Crystal record: Mn4Co5Cu3Al4 (P-43m)

This crystal was derived from MnCo2Al (Fm-3m) by replacing 37.5% of the Co by Cu in an ordered pattern.

Method
VASP relaxed the cell in PBEsol, with PBE PAW potentials (Al, Mn_pv, Co, Cu), a 500 eV cutoff, Gaussian smearing of 0.1 eV. That geometry also served for r2SCAN (VASP). A copy was also relaxed with the machine-learned potential MACE-MPA-0.

Computing times, on virtual CPUs of a shared Intel Xeon server
Method | k-points | One run
PBEsol (VASP) | 6×6×6 | not given
r2SCAN (VASP) | 6×6×6 | not given
MACE-MPA-0 | n/a | under 1 s on 1 CPU
PBEsol+DMFT (w2dynamics) | 8×8×8 | 11 min on 16 CPUs
One run is the wall time to compute the 16-atom cell from scratch, at fixed geometry with those k-points, plus any analysis of its bands, orbitals and charges, which differs between methods. DMFT's k-points and times are for primitive cells, which can have fewer atoms, and one run covers its bands and all the iterations of its loop.

The formation energy's elemental references include antiferromagnetic fcc Mn. The spins were started parallel, and another order may lie lower.

Structure
The crystal is cubic (P-43m). Its primitive cell in extended XYZ format, in Å:
16
Lattice="0 -5.714 0 0 0 5.714 -5.714 0 0" pbc="T T T"
Al -2.847 -2.867 2.867
Al -0.01 -2.867 5.704
Al -0.01 -5.704 2.867
Al -2.847 -5.704 5.704
Mn -0.022 -5.692 5.692
Mn -2.835 -5.692 2.879
Mn -2.835 -2.879 5.692
Mn -0.022 -2.879 2.879
Cu -4.286 -4.286 1.429
Cu -1.429 -1.429 1.429
Cu -4.286 -1.429 4.286
Co -1.429 -4.286 4.286
Co -1.429 -1.429 4.286
Co -4.286 -1.429 1.429
Co -4.286 -4.286 4.286
Co -1.429 -4.286 1.429

Properties
Formation energy (eV/atom): PBEsol gives −0.224, MACE-MPA-0 gives −0.264
Spin moment per atom (μB): PBEsol gives 1.03, r2SCAN gives 1.29
Volume per atom (Å³): PBEsol gives 11.66, MACE-MPA-0 gives 12.17
Bulk modulus (GPa): MACE-MPA-0 gives 154

It has no band gap in PBEsol, and the states at the Fermi level are mainly Co d and Mn d. Dynamical mean-field theory (PBEsol+DMFT in w2dynamics; U = 7.3 eV and J = 0.88 eV on Co d; U = 6 eV and J = 0.76 eV on Mn d) describes the paramagnet at 600 K. Such results depend on U and J. The paramagnet is a bad metal, in which d electrons of Mn scatter too strongly to form quasiparticles, so it has no mass enhancement. It has unscreened d moments of up to 3.2 μB.

Stability
At 0 K, MACE-MPA-0 finds no imaginary vibration at the zone centre. Its PBEsol energy of mixing from MnCo2Al and MnCu2Al in the Fm-3m structure is +39 meV/atom.